Relaxed structures: Ga2PAs

Biaxial strain was applied to Ga2PAs in the (001) plane. Positive strain is tensile. The atoms and the rest of the lattice relaxed, so that the only stress is the imposed one.

Ga2PAs (P-4m2), relaxed in WC (GPAW):
{"group": "P-4m2", "cell": {"a": 3.949, "c": 5.582}, "sites": [["As", "1a", 0, 0, 0], ["Ga", "2g", 0, 0.5, 0.2583], ["P", "1c", 0.5, 0.5, 0.5]]}

Ga2PAs (P-4m2), relaxed in LDA (SIESTA):
{"group": "P-4m2", "cell": {"a": 3.908, "c": 5.523}, "sites": [["As", "1a", 0, 0, 0], ["Ga", "2g", 0, 0.5, 0.2589], ["P", "1c", 0.5, 0.5, 0.5]]}

Ga2PAs (P-4m2), -2% biaxial strain in the (001) plane, relaxed in PBEsol (VASP):
{"group": "P-4m2", "cell": {"a": 3.844, "c": 5.643}, "sites": [["As", "1a", 0, 0, 0], ["Ga", "2g", 0, 0.5, 0.2591], ["P", "1c", 0.5, 0.5, 0.5]]}

Ga2PAs (P-4m2), -2% biaxial strain in the (001) plane, relaxed in WC (GPAW):
{"group": "P-4m2", "cell": {"a": 3.871, "c": 5.686}, "sites": [["As", "1a", 0, 0, 0], ["Ga", "2g", 0, 0.5, 0.2582], ["P", "1c", 0.5, 0.5, 0.5]]}

Ga2PAs (P-4m2), -2% biaxial strain in the (001) plane, relaxed in r2SCAN+rVV10 (VASP):
{"group": "P-4m2", "cell": {"a": 3.843, "c": 5.637}, "sites": [["As", "1a", 0, 0, 0], ["Ga", "2g", 0, 0.5, 0.2587], ["P", "1c", 0.5, 0.5, 0.5]]}

Ga2PAs (P-4m2), -2% biaxial strain in the (001) plane, relaxed in LDA (SIESTA):
{"group": "P-4m2", "cell": {"a": 3.83, "c": 5.621}, "sites": [["As", "1a", 0, 0, 0], ["Ga", "2g", 0, 0.5, 0.2589], ["P", "1c", 0.5, 0.5, 0.5]]}

Ga2PAs (P-4m2), -1% biaxial strain in the (001) plane, relaxed in PBEsol (VASP):
{"group": "P-4m2", "cell": {"a": 3.883, "c": 5.595}, "sites": [["As", "1a", 0, 0, 0], ["Ga", "2g", 0, 0.5, 0.2591], ["P", "1c", 0.5, 0.5, 0.5]]}

Ga2PAs (P-4m2), -1% biaxial strain in the (001) plane, relaxed in WC (GPAW):
{"group": "P-4m2", "cell": {"a": 3.91, "c": 5.634}, "sites": [["As", "1a", 0, 0, 0], ["Ga", "2g", 0, 0.5, 0.2583], ["P", "1c", 0.5, 0.5, 0.5]]}

Ga2PAs (P-4m2), -1% biaxial strain in the (001) plane, relaxed in r2SCAN+rVV10 (VASP):
{"group": "P-4m2", "cell": {"a": 3.882, "c": 5.59}, "sites": [["As", "1a", 0, 0, 0], ["Ga", "2g", 0, 0.5, 0.2587], ["P", "1c", 0.5, 0.5, 0.5]]}

Ga2PAs (P-4m2), -1% biaxial strain in the (001) plane, relaxed in LDA (SIESTA):
{"group": "P-4m2", "cell": {"a": 3.869, "c": 5.573}, "sites": [["As", "1a", 0, 0, 0], ["Ga", "2g", 0, 0.5, 0.2589], ["P", "1c", 0.5, 0.5, 0.5]]}

Ga2PAs (P-4m2), +1% biaxial strain in the (001) plane, relaxed in PBEsol (VASP):
{"group": "P-4m2", "cell": {"a": 3.962, "c": 5.496}, "sites": [["As", "1a", 0, 0, 0], ["Ga", "2g", 0, 0.5, 0.2591], ["P", "1c", 0.5, 0.5, 0.5]]}

Ga2PAs (P-4m2), +1% biaxial strain in the (001) plane, relaxed in WC (GPAW):
{"group": "P-4m2", "cell": {"a": 3.989, "c": 5.529}, "sites": [["As", "1a", 0, 0, 0], ["Ga", "2g", 0, 0.5, 0.2583], ["P", "1c", 0.5, 0.5, 0.5]]}

Ga2PAs (P-4m2), +1% biaxial strain in the (001) plane, relaxed in r2SCAN+rVV10 (VASP):
{"group": "P-4m2", "cell": {"a": 3.961, "c": 5.482}, "sites": [["As", "1a", 0, 0, 0], ["Ga", "2g", 0, 0.5, 0.2587], ["P", "1c", 0.5, 0.5, 0.5]]}

Ga2PAs (P-4m2), +1% biaxial strain in the (001) plane, relaxed in LDA (SIESTA):
{"group": "P-4m2", "cell": {"a": 3.947, "c": 5.473}, "sites": [["As", "1a", 0, 0, 0], ["Ga", "2g", 0, 0.5, 0.2589], ["P", "1c", 0.5, 0.5, 0.5]]}

Ga2PAs (P-4m2), +2% biaxial strain in the (001) plane, relaxed in PBEsol (VASP):
{"group": "P-4m2", "cell": {"a": 4.001, "c": 5.444}, "sites": [["As", "1a", 0, 0, 0], ["Ga", "2g", 0, 0.5, 0.2591], ["P", "1c", 0.5, 0.5, 0.5]]}

Ga2PAs (P-4m2), +2% biaxial strain in the (001) plane, relaxed in WC (GPAW):
{"group": "P-4m2", "cell": {"a": 4.029, "c": 5.475}, "sites": [["As", "1a", 0, 0, 0], ["Ga", "2g", 0, 0.5, 0.2584], ["P", "1c", 0.5, 0.5, 0.5]]}

Ga2PAs (P-4m2), +2% biaxial strain in the (001) plane, relaxed in r2SCAN+rVV10 (VASP):
{"group": "P-4m2", "cell": {"a": 4.0, "c": 5.433}, "sites": [["As", "1a", 0, 0, 0], ["Ga", "2g", 0, 0.5, 0.2587], ["P", "1c", 0.5, 0.5, 0.5]]}

Ga2PAs (P-4m2), +2% biaxial strain in the (001) plane, relaxed in LDA (SIESTA):
{"group": "P-4m2", "cell": {"a": 3.986, "c": 5.423}, "sites": [["As", "1a", 0, 0, 0], ["Ga", "2g", 0, 0.5, 0.2589], ["P", "1c", 0.5, 0.5, 0.5]]}

Ga2PAs (P-4m2), +2% biaxial strain in the (001) plane, other dimensions held, relaxed in PBEsol (VASP):
{"group": "P-4m2", "cell": {"a": 4.001, "c": 5.545}, "sites": [["As", "1a", 0, 0, 0], ["Ga", "2g", 0, 0.5, 0.259], ["P", "1c", 0.5, 0.5, 0.5]]}

Ga2PAs (P-4m2), +2% biaxial strain in the (001) plane, other dimensions held, relaxed in WC (GPAW):
{"group": "P-4m2", "cell": {"a": 4.029, "c": 5.582}, "sites": [["As", "1a", 0, 0, 0], ["Ga", "2g", 0, 0.5, 0.2582], ["P", "1c", 0.5, 0.5, 0.5]]}

Ga2PAs (P-4m2), +2% biaxial strain in the (001) plane, other dimensions held, relaxed in r2SCAN+rVV10 (VASP):
{"group": "P-4m2", "cell": {"a": 4.0, "c": 5.542}, "sites": [["As", "1a", 0, 0, 0], ["Ga", "2g", 0, 0.5, 0.2586], ["P", "1c", 0.5, 0.5, 0.5]]}

Ga2PAs (P-4m2), +2% biaxial strain in the (001) plane, other dimensions held, relaxed in LDA (SIESTA):
{"group": "P-4m2", "cell": {"a": 3.986, "c": 5.524}, "sites": [["As", "1a", 0, 0, 0], ["Ga", "2g", 0, 0.5, 0.2587], ["P", "1c", 0.5, 0.5, 0.5]]}
